MgCuF4 (Cmmm)

MgCuF4 was modelled from MgMnF4 (Cmmm; itself made from MgF2 by substitution) by replacing Mn by Cu.

How was it computed?
VASP relaxed the cell in PBE, with PBE PAW potentials (F, Mg, Cu), a 520 eV cutoff, Gaussian smearing of 0.1 eV. A copy was also relaxed with the machine-learned potential PET-OMat-S.

Computing times, on virtual CPUs of a shared server
Method | k-points | One run
PBE (VASP) | 8×8×13 | 2.6 min on 4 CPUs
PET-OMat-S | n/a | under 1 s on 1 CPU
One run is the wall time to compute the 6-atom cell from scratch, at fixed geometry with those k-points, plus any analysis of its bands, orbitals and charges, which differs between methods.

A machine-learned potential finds that this structure, once disturbed, distorts and gains at least 13 meV per atom. The density of states is a broadened average over interpolated bands, and can be 20% or more from the value at the Fermi level itself. PBE often misses the gap of magnetic compounds like this one. Bulk MgCuF4 was computed with parallel spins. At its relaxed geometry under PBE, one antiparallel start ends about 45 meV per magnetic atom higher, and no other order was tried.

Where are the atoms?
The crystal is orthorhombic, Cmmm (No. 65), with a = 6.573 Å, b = 6.654 Å, c = 3.173 Å. Its sites are F 4i (0, 0.301, 0), 4h (0.194, 0, 1/2); Mg 2a (0, 0, 0); Cu 2c (0, 1/2, 1/2).

What does the calculation predict?
Property | Method and value
Formation energy (eV/atom) | PBE gives −2.495
Spin moment per atom (μB) | PBE gives 0.17
Volume per atom (Å³) | PBE gives 11.57, PET-OMat-S gives 11.51
Density of states at E_F (states/eV per atom) | PBE gives 0.55

It has no band gap in PBE, and the states at the Fermi level are mainly Cu d and F p.

What is known of its stability?
At 0 K, PET-OMat-S finds it unstable, with imaginary vibration at the zone centre (down to 202i cm⁻¹).